Relaxed structures: MgZn2S3

The outermost plane of S on both faces of a (010) film of MgZn2S3 was replaced by Se or Te. The film has 24 atoms in its cell. They relaxed, at the in-plane lattice that an earlier step gave it.

A (010) film of MgZn2S3, about 12 Å thick ({110} on the underlying cubic axes), relaxed in LDA (VASP):
24
Lattice="6.6055 0.0001 0 -2.1948 6.2162 0 0 0 22.5697" pbc="T T F"
S -1.051 5.514 6.323
S 3.257 2.288 6.431
Mg 5.372 3.227 6.816
Zn 3.084 0.145 7.004
Zn -2.083 6.139 8.256
S 0.159 2.215 8.439
Zn 2.318 3.029 8.37
S 2.329 5.364 8.44
S -0.975 5.401 10.17
S 3.327 2.246 10.333
Zn 1.2 6.144 10.333
Mg -0.984 3.011 10.402
Zn 2.297 3.036 12.237
S 2.229 5.354 12.237
Mg -2.082 6.119 12.168
S 0.122 2.293 12.4
S 3.427 2.256 14.13
S -0.938 5.324 14.131
Zn 1.22 6.137 14.199
Zn -0.986 3.031 14.314
Zn 1.987 3.253 15.566
Mg 6.47 0.119 15.754
S 2.159 5.396 16.139
S 0.046 2.406 16.247

A (010) film of MgZn2S3, about 12 Å thick ({110} on the underlying cubic axes), with Se for the outermost S, relaxed in LDA (VASP):
24
Lattice="6.6055 0.0001 0 -2.1948 6.2162 0 0 0 22.8649" pbc="T T F"
Se -1.106 5.536 6.288
Se 3.21 2.342 6.403
Mg 5.464 3.164 6.907
Zn 3.127 0.117 7.109
Zn -2.085 6.124 8.398
Zn 2.322 3.038 8.52
S 0.168 2.203 8.616
S 2.32 5.373 8.605
S -0.981 5.4 10.311
S 3.32 2.255 10.48
Zn 1.186 6.157 10.485
Mg -0.994 3.015 10.557
Mg -2.091 6.123 12.308
Zn 2.283 3.049 12.38
S 2.222 5.363 12.385
S 0.117 2.291 12.554
S -0.929 5.311 14.249
S 3.418 2.265 14.26
Zn 1.225 6.147 14.345
Zn -0.987 3.016 14.467
Zn 2.03 3.225 15.756
Mg 6.562 0.056 15.958
Se 2.112 5.45 16.462
Se -0.008 2.427 16.577

A (010) film of MgZn2S3, about 12 Å thick ({110} on the underlying cubic axes), with Te for the outermost S, relaxed in LDA (VASP):
24
Lattice="6.6055 0.0001 0 -2.1948 6.2162 0 0 0 22.8649" pbc="T T F"
Te -1.196 5.549 6.018
Te 3.168 2.437 6.18
Mg -0.926 3.027 6.772
Zn 3.165 0.084 7.039
Zn -2.099 6.102 8.38
Zn 2.326 3.061 8.536
S 2.291 5.396 8.619
S 0.181 2.185 8.661
S -1.002 5.402 10.3
S 3.302 2.275 10.489
Zn 1.152 6.181 10.485
Mg -1.015 3.024 10.564
Mg -2.113 6.132 12.301
Zn 2.249 3.073 12.38
S 2.204 5.383 12.375
S 0.095 2.294 12.565
S 3.388 2.288 14.246
S -0.916 5.294 14.204
Zn 1.229 6.169 14.329
Zn -1.002 2.994 14.485
Zn 2.068 3.192 15.826
Mg -2.023 6.135 16.093
Te 2.071 5.545 16.685
Te -0.098 2.44 16.847
